Magnetic moments of NaFeGe3O8 (P-1)

The starting structure is that of KAlSi3O8 (P-1), with Al replaced by Fe, Si replaced by Ge, and K replaced by Na.

VASP relaxed the atoms and the lattice in PBE+U, with PBE PAW potentials (O, Na_pv, Fe_pv, Ge_d), a 520 eV cutoff, Gaussian smearing of 0.05 eV, U = 5.3 eV on Fe d and 3×4×3 k-points along the computed cell's own vectors. r2SCAN was run once at that geometry, with no U, from the same starting spins. The spins are collinear and spin–orbit coupling is left out, so no moment has an orbital part. An atom's moment is the part within a sphere round it, so the atoms' moments needn't add up to the cell's. In a test, such moments on V to Ni lay typically 0.2 to 0.4 μB from measured ordered moments. In a test, a search of spin orders like the one below ended with antiparallel spins for three in four known antiferromagnets, and with parallel ones for seven in eight ferromagnets.

Computing times, on virtual CPUs of a shared Intel Xeon server
Method | k-points | Work | Runs | Total CPU time
PBE+U (VASP) | 3×4×3 | 1 cell of 26 atoms, relaxed | 7 | 4.4 h
r2SCAN (VASP) | 3×4×3 | 1 cell of 26 atoms, fixed geometry | 1 | 98 min
A total includes any relaxation, mostly from another method's geometry, and further runs for band edges, spin states, other properties or references, whose cells and meshes can differ.

The atoms moved far, or the cell changed much in shape, as it relaxed. So its bonds may not be those of the starting structure. The PBE+U formation energy is against the pure elements, each relaxed by the same method but with no U on Fe. It includes the fitted corrections of Wang et al. (2021) that the Materials Project uses: −0.687 eV for each O and −2.256 eV for each Fe. In a test on known compounds, such values lay typically 0.05 eV per atom from measured enthalpies, and over 0.18 in one case of ten. It doesn't show whether the crystal is stable against other compounds.

Net spin moment of the 26-atom cell: PBE+U gives 0.00 μB, r2SCAN gives 0.00 μB
Formation energy: PBE+U gives −2.036 eV/atom
Volume: PBE+U gives 15.35 Å³ per atom

In PBE+U the state given has antiparallel spins that cancel, and a gap at the computed k-points. Its spins started with sizes of 5 μB on Fe. The crystal was first relaxed from a start with parallel spins, and one other pattern of signs was then tried at that geometry. That lay 5 meV per atom of Fe below the first state, so it was relaxed in its turn and is the one given. The first had parallel spins, with a net moment of 10.00 μB for this cell. So small a difference leaves the true order open. The relaxation kept the symmetry of the atoms and their starting spins. Any distortions of under 0.02 Å were then averaged out.

The crystal is triclinic (P-1). Its 26-atom cell in fractional coordinates:
a, b, c = 7.623, 7.815, 8.279 Å; α, β, γ = 115.41°, 99.8°, 107.31°
O 0.9954 0.1381 0.8876
O 0.0046 0.8619 0.1124
O 0.7253 0.4527 0.4097
O 0.2747 0.5473 0.5903
O 0.7657 0.3736 0.0385
O 0.2343 0.6264 0.9615
O 0.805 0.0981 0.2623
O 0.195 0.9019 0.7377
O 0.808 0.3188 0.6552
O 0.192 0.6812 0.3448
O 0.6961 0.7221 0.2756
O 0.3039 0.2779 0.7244
O 0.5674 0.9376 0.6699
O 0.4326 0.0624 0.3301
O 0.6149 0.693 0.9007
O 0.3851 0.307 0.0993
Na 0.8953 0.6948 0.7607
Na 0.1047 0.3052 0.2393
Fe 0.7796 0.1943 0.8069
Fe 0.2204 0.8057 0.1931
Ge 0.7793 0.8357 0.1422
Ge 0.2207 0.1643 0.8578
Ge 0.6453 0.4547 0.1961
Ge 0.3547 0.5453 0.8039
Ge 0.6807 0.2144 0.4145
Ge 0.3193 0.7856 0.5855

Spin moments in μB, in the same order of atoms:
PBE+U: 0.09 −0.09 0.00 0.00 0.11 −0.11 0.00 0.00 0.10 −0.10 0.01 −0.01 0.13 −0.13 −0.01 0.01 0.00 0.00 4.26 −4.26 −0.01 0.01 0.02 −0.02 −0.01 0.01
r2SCAN: 0.12 −0.12 0.00 0.00 0.15 −0.15 0.00 0.00 0.14 −0.14 0.01 −0.01 0.17 −0.17 −0.01 0.01 0.00 0.00 4.07 −4.07 −0.02 0.02 0.02 −0.02 −0.01 0.01